Relaxed structures: KLaHf2O6

In KLaHf2O6, every Hf atom was replaced by Ti or Sn. Each began in the structure of KLaHf2O6, and the atoms and the lattice relaxed within its symmetry.

KLaHf2O6 (Amm2), unstable to distortion according to a learned potential, relaxed in TPSS (VASP):
{"group": "Amm2", "cell": {"a": 8.278, "b": 5.793, "c": 5.808}, "sites": [["Hf", "4c", 0.2526, 0, 0.5036], ["K", "2b", 0.5, 0, 0.0039], ["La", "2a", 0, 0, 0.981], ["O", "2a", 0, 0, 0.5214], ["O", "2b", 0.5, 0, 0.5073], ["O", "8f", 0.2186, 0.2479, 0.7593]]}

KLaTi2O6 (Amm2), relaxed in TPSS (VASP):
{"group": "Amm2", "cell": {"a": 7.868, "b": 5.546, "c": 5.546}, "sites": [["K", "2b", 0.5, 0, 0.0057], ["La", "2a", 0, 0, 0.006], ["O", "2a", 0, 0, 0.5055], ["O", "2b", 0.5, 0, 0.5057], ["O", "8f", 0.2282, 0.25, 0.2557], ["Ti", "4c", 0.2558, 0, 0.5061]]}

KLaSn2O6 (P4/mmm), unstable to distortion according to a learned potential, relaxed in TPSS (VASP):
{"group": "P4/mmm", "cell": {"a": 4.072, "c": 8.22}, "sites": [["K", "1b", 0, 0, 0.5], ["La", "1a", 0, 0, 0], ["O", "1c", 0.5, 0.5, 0], ["O", "1d", 0.5, 0.5, 0.5], ["O", "4i", 0, 0.5, 0.2164], ["Sn", "2h", 0.5, 0.5, 0.2536]]}

KLaTi2O6 (Amm2), held on the lattice of KLaHf2O6, relaxed in PBEsol (VASP):
{"group": "Amm2", "cell": {"a": 8.221, "b": 5.746, "c": 5.772}, "sites": [["K", "2b", 0.5, 0, 0.988], ["La", "2a", 0, 0, 0.9583], ["O", "2a", 0, 0, 0.542], ["O", "2b", 0.5, 0, 0.5015], ["O", "8f", 0.2269, 0.2457, 0.2777], ["Ti", "4c", 0.2567, 0, 0.4786]]}

KLaTi2O6 (Amm2), held on the lattice of KLaHf2O6, relaxed in TPSS (VASP):
{"group": "Amm2", "cell": {"a": 8.278, "b": 5.793, "c": 5.809}, "sites": [["K", "2b", 0.5, 0, 0.991], ["La", "2a", 0, 0, 0.9641], ["O", "2a", 0, 0, 0.5388], ["O", "2b", 0.5, 0, 0.5019], ["O", "8f", 0.2257, 0.2463, 0.2746], ["Ti", "4c", 0.2553, 0, 0.4817]]}
